Relaxed structures: Mg3Y2Si3N8

In Mg3Y2Si3N8, one Si atom in 6 (site 2 of 2) was replaced by Al, Sn or Sb. All runs used one cell of 32 atoms, in which the atoms and the lattice relaxed.

Mg3Y2Si3N8 (Pm), relaxed in r2SCAN:
{"group": "Pm", "cell": {"a": 4.821, "b": 6.539, "c": 6.139, "beta": 90.7}, "sites": [["Mg", "1a", 0.5309, 0, 0.3357], ["Mg", "2c", 0.5286, 0.2541, 0.8527], ["N", "1a", 0.0837, 0, 0.2756], ["N", "1a", 0.5621, 0, 0.6671], ["N", "1b", 0.1486, 0.5, 0.2748], ["N", "1b", 0.5512, 0.5, 0.6116], ["N", "2c", 0.0821, 0.259, 0.8903], ["N", "2c", 0.6451, 0.2828, 0.1951], ["Si", "1b", 0.5148, 0.5, 0.3266], ["Si", "2c", 0.9977, 0.2518, 0.1568], ["Y", "1a", 0.0395, 0, 0.6666], ["Y", "1b", 0.0374, 0.5, 0.6521]]}

Mg3Y2Si3N8 (Pm), relaxed in PBEsol:
{"group": "Pm", "cell": {"a": 4.799, "b": 6.538, "c": 6.143, "beta": 90.71}, "sites": [["Mg", "1a", 0.5319, 0, 0.3357], ["Mg", "2c", 0.5311, 0.2544, 0.8527], ["N", "1a", 0.0822, 0, 0.2773], ["N", "1a", 0.5624, 0, 0.6665], ["N", "1b", 0.1461, 0.5, 0.2757], ["N", "1b", 0.5522, 0.5, 0.6121], ["N", "2c", 0.081, 0.2592, 0.8891], ["N", "2c", 0.6425, 0.2821, 0.1941], ["Si", "1b", 0.5149, 0.5, 0.3269], ["Si", "2c", 0.9985, 0.2518, 0.1575], ["Y", "1a", 0.0409, 0, 0.6667], ["Y", "1b", 0.0388, 0.5, 0.6524]]}

Mg3Y2Si3N8 (Pm), relaxed in HSE06:
{"group": "Pm", "cell": {"a": 4.801, "b": 6.536, "c": 6.135, "beta": 90.66}, "sites": [["Mg", "1a", 0.5317, 0, 0.3357], ["Mg", "2c", 0.5298, 0.2539, 0.8528], ["N", "1a", 0.0827, 0, 0.2761], ["N", "1a", 0.5619, 0, 0.6669], ["N", "1b", 0.1472, 0.5, 0.2756], ["N", "1b", 0.5519, 0.5, 0.6112], ["N", "2c", 0.0809, 0.2589, 0.8899], ["N", "2c", 0.6442, 0.2827, 0.1949], ["Si", "1b", 0.515, 0.5, 0.3264], ["Si", "2c", 0.9979, 0.2519, 0.1567], ["Y", "1a", 0.0402, 0, 0.6668], ["Y", "1b", 0.039, 0.5, 0.6529]]}

Mg3Y2Si3N8 (Pm), relaxed in r2SCAN0:
{"group": "Pm", "cell": {"a": 4.787, "b": 6.51, "c": 6.12, "beta": 90.7}, "sites": [["Mg", "1a", 0.532, 0, 0.3355], ["Mg", "2c", 0.53, 0.254, 0.8532], ["N", "1a", 0.0831, 0, 0.2754], ["N", "1a", 0.5611, 0, 0.6668], ["N", "1b", 0.1474, 0.5, 0.275], ["N", "1b", 0.551, 0.5, 0.6109], ["N", "2c", 0.0807, 0.2589, 0.8905], ["N", "2c", 0.6446, 0.2829, 0.1953], ["Si", "1b", 0.5146, 0.5, 0.3263], ["Si", "2c", 0.9978, 0.252, 0.1567], ["Y", "1a", 0.0412, 0, 0.6663], ["Y", "1b", 0.0388, 0.5, 0.6523]]}

Al substituting for Si (site 2 of 2) in Mg3Y2Si3N8 (Pm), 1 in 6, spin-polarized, relaxed in r2SCAN:
32
Lattice="-4.8493 0 -6.1352 4.9243 0 -6.1983 4.8868 -6.4848 -0.0315" pbc="T T T"
N 3.213 -4.662 -11.15
N 5.394 -6.449 -10.651
Si 2.569 -3.242 -10.342
N 2.764 -3.242 -8.577
N 2.797 -6.483 -8.262
Y 0.184 -3.242 -8.314
Y 5.156 -3.242 -8.322
N 2.797 -0.001 -8.262
Y 0.231 -0.004 -8.247
Mg 2.585 -4.831 -7.053
Mg 7.511 -4.832 -7.062
Mg 2.585 -1.653 -7.053
Mg -2.263 -1.652 -6.999
N 5.387 -4.846 -6.884
N 5.387 -1.638 -6.884
N 0.43 -4.817 -6.84
N 0.43 -1.668 -6.84
Si 4.91 -4.895 -5.252
Si 4.91 -1.59 -5.252
Si 0.009 -4.819 -5.183
Si 0.009 -1.666 -5.183
N 3.225 -4.742 -5.069
N 3.225 -1.743 -5.069
N -1.711 -1.823 -4.951
N 0.667 -3.242 -4.458
N 5.644 -3.242 -4.503
N 0.469 -0.036 -4.453
Mg 2.599 -6.477 -4.157
Al 2.555 -3.242 -4.2
Mg 2.599 -0.008 -4.157
N 2.726 -3.242 -2.295
Y 5.08 -6.481 -2.111

Al substituting for Si (site 2 of 2) in Mg3Y2Si3N8 (Pm), 1 in 6, spin-polarized, relaxed in PBEsol:
32
Lattice="-4.8186 0 -6.1416 4.8914 0 -6.2033 4.855 -6.4918 -0.0309" pbc="T T T"
N 3.176 -4.67 -11.165
N 5.346 -6.458 -10.649
Si 2.552 -3.246 -10.349
N 2.75 -3.246 -8.584
N 2.779 -6.489 -8.27
Y 0.188 -3.246 -8.319
Y 5.134 -3.246 -8.328
Y 0.233 -0.004 -8.253
N 2.779 -0.003 -8.27
Mg 2.581 -4.831 -7.066
Mg 7.477 -4.837 -7.073
Mg 2.581 -1.66 -7.066
Mg -2.233 -1.655 -7.011
N 5.343 -4.851 -6.899
N 0.419 -4.822 -6.854
N 0.419 -1.67 -6.854
N 5.343 -1.641 -6.899
Si 4.882 -4.896 -5.252
Si 4.882 -1.596 -5.252
Si 0.011 -4.824 -5.185
Si 0.011 -1.667 -5.185
N 3.189 -4.748 -5.077
N 3.189 -1.744 -5.077
N -1.715 -1.822 -4.962
N 0.65 -3.246 -4.453
N 5.593 -3.246 -4.502
N 0.455 -0.034 -4.445
Mg 2.588 -6.484 -4.159
Al 2.541 -3.246 -4.195
Mg 2.588 -0.007 -4.159
N 2.712 -3.246 -2.292
Y 5.052 -6.488 -2.111

Al substituting for Si (site 2 of 2) in Mg3Y2Si3N8 (Pm), 1 in 6, spin-polarized, relaxed in HSE06:
32
Lattice="-4.8237 0 -6.1384 4.8934 0 -6.1976 4.8586 -6.4841 -0.0296" pbc="T T T"
N 3.183 -4.661 -11.152
N 5.351 -6.449 -10.648
Si 2.549 -3.242 -10.346
N 2.744 -3.242 -8.582
Y 0.191 -3.242 -8.311
Y 5.134 -3.242 -8.319
N 2.777 0 -8.265
N -2.082 0 -8.235
Y 0.237 -0.003 -8.247
Mg 2.575 -4.832 -7.052
Mg 7.474 -4.834 -7.057
Mg 2.575 -1.652 -7.052
Mg -2.243 -1.65 -6.998
N 5.344 -4.845 -6.887
N 5.344 -1.639 -6.887
N 0.416 -4.818 -6.844
N 0.416 -1.667 -6.844
Si 4.881 -4.892 -5.252
Si 4.881 -1.592 -5.252
Si 0.008 -4.818 -5.185
Si 0.008 -1.666 -5.185
N 3.197 -4.742 -5.07
N 3.197 -1.742 -5.07
N -1.71 -1.823 -4.954
N 0.653 -3.242 -4.453
N 5.6 -3.242 -4.499
N 0.458 -0.035 -4.45
Mg 2.588 -6.476 -4.157
Al 2.54 -3.242 -4.203
Mg 2.588 -0.008 -4.157
N 2.711 -3.242 -2.296
Y 5.061 -6.481 -2.109

Al substituting for Si (site 2 of 2) in Mg3Y2Si3N8 (Pm), 1 in 6, spin-polarized, relaxed in r2SCAN0:
32
Lattice="-4.8143 0 -6.1202 4.8875 0 -6.1821 4.8509 -6.4521 -0.0309" pbc="T T T"
N 3.186 -4.637 -11.12
N 5.35 -6.419 -10.624
Si 2.547 -3.226 -10.316
N 2.736 -3.226 -8.559
N 7.623 -6.447 -8.275
Y 0.196 -3.226 -8.29
Y 5.118 -3.226 -8.302
N -2.078 -0.005 -8.213
Y 0.239 -0.003 -8.227
Mg 2.573 -4.809 -7.034
Mg 7.458 -4.807 -7.035
Mg -2.244 -1.645 -6.973
Mg 2.573 -1.643 -7.034
N 5.338 -4.82 -6.865
N 5.338 -1.632 -6.865
N 0.422 -4.795 -6.821
N 0.422 -1.657 -6.821
Si 4.874 -4.867 -5.24
Si 0.009 -4.795 -5.171
Si 0.009 -1.657 -5.171
Si 4.874 -1.585 -5.24
N 3.197 -4.718 -5.056
N 3.197 -1.734 -5.056
N -1.702 -1.815 -4.938
N 5.595 -3.226 -4.491
N 0.656 -3.226 -4.445
N 0.462 -0.033 -4.442
Al 2.535 -3.226 -4.194
Mg 2.584 -6.444 -4.148
Mg 2.584 -0.008 -4.148
N 2.705 -3.226 -2.293
Y 5.053 -6.449 -2.107

Sn substituting for Si (site 2 of 2) in Mg3Y2Si3N8 (Pm), 1 in 6, relaxed in r2SCAN:
32
Lattice="-4.8984 0 -6.1501 4.9727 0 -6.2121 4.9355 -6.5799 -0.031" pbc="T T T"
N 3.221 -4.721 -11.18
N 5.442 -6.534 -10.681
Si 2.577 -3.29 -10.355
N 2.771 -3.29 -8.593
N 7.8 -6.566 -8.328
Y 0.246 -3.29 -8.251
Y 5.139 -3.29 -8.278
N -2.071 -0.014 -8.266
Y 0.205 -0.015 -8.26
Mg 2.607 -4.959 -7.157
Mg 2.607 -1.621 -7.157
Mg 7.572 -4.945 -7.113
Mg -2.299 -1.635 -7.051
N 5.463 -4.928 -6.908
N 5.463 -1.652 -6.908
N 0.467 -4.897 -6.824
N 0.467 -1.682 -6.824
Si 4.997 -5.014 -5.286
Si 4.997 -1.566 -5.286
Si -0.038 -4.914 -5.198
N 3.286 -4.922 -5.166
Si -0.038 -1.666 -5.198
N 3.286 -1.658 -5.166
N -1.752 -1.859 -4.968
N 5.671 -3.29 -4.495
N 0.469 -0.046 -4.469
N 0.567 -3.29 -4.426
Mg 7.549 -6.545 -4.169
Sn 2.626 -3.29 -4.17
Mg -2.322 -0.035 -4.107
N 2.808 -3.29 -2.15
Y 5.103 -6.565 -2.11

Sn substituting for Si (site 2 of 2) in Mg3Y2Si3N8 (Pm), 1 in 6, relaxed in PBEsol:
32
Lattice="-4.8694 0 -6.1547 4.9468 0 -6.2195 4.9081 -6.5765 -0.0324" pbc="T T T"
N 3.192 -4.722 -11.197
N 5.408 -6.531 -10.683
Si 2.566 -3.288 -10.363
N 2.762 -3.288 -8.6
N 7.761 -6.563 -8.341
Y 0.247 -3.288 -8.259
Y 5.126 -3.288 -8.291
N -2.055 -0.014 -8.276
Y 0.214 -0.015 -8.267
Mg 2.609 -4.95 -7.168
Mg 2.609 -1.626 -7.168
Mg 7.544 -4.945 -7.121
Mg -2.273 -1.632 -7.056
N 5.426 -4.924 -6.924
N 5.426 -1.653 -6.924
N 0.46 -4.894 -6.839
N 0.46 -1.682 -6.839
Si 4.976 -5.005 -5.288
Si 4.976 -1.572 -5.288
Si -0.034 -4.914 -5.2
N 3.257 -4.921 -5.175
Si -0.034 -1.663 -5.2
N 3.257 -1.656 -5.175
N -1.754 -1.855 -4.977
N 5.628 -3.288 -4.498
N 0.461 -0.045 -4.463
N 0.552 -3.288 -4.424
Mg 7.513 -6.543 -4.174
Sn 2.615 -3.288 -4.172
Mg -2.303 -0.033 -4.109
N 2.792 -3.288 -2.151
Y 5.083 -6.562 -2.113

Sn substituting for Si (site 2 of 2) in Mg3Y2Si3N8 (Pm), 1 in 6, relaxed in HSE06:
32
Lattice="-4.8782 0 -6.1455 4.9495 0 -6.2054 4.9138 -6.5763 -0.0299" pbc="T T T"
N 3.2 -4.718 -11.171
N 5.411 -6.531 -10.667
Si 2.564 -3.288 -10.346
N 2.758 -3.288 -8.586
N 7.763 -6.561 -8.319
Y 5.121 -3.288 -8.269
N -2.064 -0.015 -8.259
Y 0.25 -3.288 -8.24
Y 0.206 -0.015 -8.25
Mg 2.602 -4.959 -7.148
Mg 7.542 -4.94 -7.107
Mg 2.602 -1.618 -7.148
Mg -2.286 -1.636 -7.047
N 5.429 -4.924 -6.904
N 5.429 -1.653 -6.904
N 0.458 -4.895 -6.821
N 0.458 -1.681 -6.821
Si 4.975 -5.009 -5.28
Si 4.975 -1.568 -5.28
Si -0.038 -4.911 -5.194
N 3.266 -4.915 -5.156
Si -0.038 -1.665 -5.194
N 3.266 -1.661 -5.156
N -1.75 -1.858 -4.965
N 5.638 -3.288 -4.488
N 0.461 -0.045 -4.461
N 0.562 -3.288 -4.42
Mg 7.52 -6.541 -4.164
Sn 2.615 -3.288 -4.169
Mg -2.308 -0.035 -4.104
N 2.798 -3.288 -2.157
Y 5.084 -6.562 -2.104

Sn substituting for Si (site 2 of 2) in Mg3Y2Si3N8 (Pm), 1 in 6, relaxed in r2SCAN0:
32
Lattice="-4.8579 0 -6.1322 4.9312 0 -6.1937 4.8945 -6.5502 -0.0308" pbc="T T T"
N 3.19 -4.698 -11.146
N 5.393 -6.505 -10.65
Si 2.553 -3.275 -10.327
N 2.745 -3.275 -8.571
N 7.726 -6.535 -8.304
Y 5.106 -3.275 -8.256
Y 0.252 -3.275 -8.226
N -2.063 -0.015 -8.243
Y 0.216 -0.014 -8.236
Mg 2.595 -4.939 -7.13
Mg 7.516 -4.919 -7.091
Mg 2.595 -1.611 -7.13
Mg -2.273 -1.631 -7.03
N 5.409 -4.904 -6.885
N 5.409 -1.646 -6.885
N 0.456 -4.876 -6.803
N 0.456 -1.675 -6.803
Si 4.955 -4.989 -5.271
Si 4.955 -1.561 -5.271
Si -0.037 -4.891 -5.184
Si -0.037 -1.659 -5.184
N 3.254 -4.894 -5.145
N 3.254 -1.656 -5.145
N -1.741 -1.852 -4.953
N 5.615 -3.275 -4.482
N 0.461 -0.045 -4.457
N 0.563 -3.275 -4.416
Mg 7.493 -6.515 -4.158
Sn 2.604 -3.275 -4.161
Mg -2.297 -0.035 -4.097
N 2.78 -3.275 -2.156
Y 5.074 -6.536 -2.104

Sb substituting for Si (site 2 of 2) in Mg3Y2Si3N8 (Pm), 1 in 6, relaxed in r2SCAN:
32
Lattice="-4.889 0 -6.1215 4.9466 0 -6.1702 4.9178 -6.6757 -0.0244" pbc="T T T"
N 3.2 -4.775 -11.114
N 5.391 -6.644 -10.614
Si 2.549 -3.338 -10.307
N 2.74 -3.338 -8.54
N 7.746 -6.65 -8.264
Y 0.288 -3.338 -8.227
Y 5.063 -3.338 -8.241
N -2.089 -0.026 -8.215
Y 0.204 -0.011 -8.228
Mg 2.592 -5.045 -7.124
Mg 7.527 -5.013 -7.075
Mg 2.592 -1.631 -7.124
Mg -2.309 -1.663 -7.026
N 0.47 -4.967 -6.782
N 5.414 -4.981 -6.848
N 0.47 -1.708 -6.782
N 5.414 -1.694 -6.848
Si 5.004 -5.06 -5.208
Si -0.033 -5.019 -5.162
Si -0.033 -1.657 -5.162
Si 5.004 -1.615 -5.208
N 3.252 -4.944 -5.094
N 3.252 -1.732 -5.094
N -1.747 -1.901 -4.944
N 5.638 -3.338 -4.462
N 0.602 -3.338 -4.401
N 0.445 -0.031 -4.444
Sb 2.591 -3.338 -4.156
Mg 7.51 -6.623 -4.137
Mg -2.326 -0.052 -4.088
N 2.794 -3.338 -2.198
Y 5.093 -6.664 -2.106

Sb substituting for Si (site 2 of 2) in Mg3Y2Si3N8 (Pm), 1 in 6, relaxed in PBEsol:
32
Lattice="-4.8534 0 -6.1284 4.9163 0 -6.1817 4.8849 -6.6721 -0.0266" pbc="T T T"
N 3.167 -4.776 -11.135
N 5.355 -6.642 -10.622
Si 2.533 -3.336 -10.319
N 2.729 -3.336 -8.551
N 7.699 -6.646 -8.283
Y 5.047 -3.336 -8.258
Y 0.291 -3.336 -8.233
N -2.07 -0.026 -8.23
Y 0.218 -0.01 -8.238
Mg 2.595 -5.037 -7.139
Mg 7.495 -5.011 -7.088
Mg 2.595 -1.635 -7.139
Mg -2.275 -1.661 -7.034
N 5.372 -4.977 -6.87
N 5.372 -1.696 -6.87
N 0.46 -4.966 -6.8
N 0.46 -1.707 -6.8
Si 4.978 -5.055 -5.216
Si -0.027 -5.016 -5.165
Si -0.027 -1.656 -5.165
Si 4.978 -1.617 -5.216
N 3.22 -4.95 -5.11
N 3.22 -1.722 -5.11
N -1.749 -1.897 -4.954
N 5.583 -3.336 -4.466
N 0.586 -3.336 -4.406
N 0.438 -0.03 -4.441
Sb 2.583 -3.336 -4.162
Mg 7.468 -6.622 -4.146
Mg -2.301 -0.05 -4.093
N 2.775 -3.336 -2.197
Y 5.071 -6.662 -2.11

Sb substituting for Si (site 2 of 2) in Mg3Y2Si3N8 (Pm), 1 in 6, relaxed in HSE06:
32
Lattice="-4.8641 0 -6.117 4.9205 0 -6.1649 4.8923 -6.6715 -0.0239" pbc="T T T"
N 3.176 -4.769 -11.11
N 5.356 -6.62 -10.601
Si 2.535 -3.336 -10.299
N 2.736 -3.336 -8.536
N 7.705 -6.645 -8.256
Y 0.292 -3.336 -8.238
Y 5.048 -3.336 -8.213
N -2.079 -0.026 -8.208
Y 0.208 -0.021 -8.218
Mg 2.585 -5.042 -7.118
Mg 7.495 -5.009 -7.071
Mg 2.585 -1.629 -7.118
Mg -2.29 -1.662 -7.023
N 0.464 -4.956 -6.781
N 5.377 -4.986 -6.84
N 0.464 -1.716 -6.781
N 5.377 -1.685 -6.84
Si 4.979 -5.068 -5.196
Si -0.034 -5.004 -5.166
Si -0.034 -1.667 -5.166
Si 4.979 -1.604 -5.196
N 3.229 -4.94 -5.084
N 3.229 -1.731 -5.084
N -1.744 -1.902 -4.945
N 5.599 -3.336 -4.454
N 0.596 -3.336 -4.392
N 0.436 -0.051 -4.437
Sb 2.58 -3.336 -4.159
Mg 7.475 -6.616 -4.132
Mg -2.309 -0.056 -4.084
N 2.771 -3.336 -2.21
Y 5.072 -6.651 -2.101
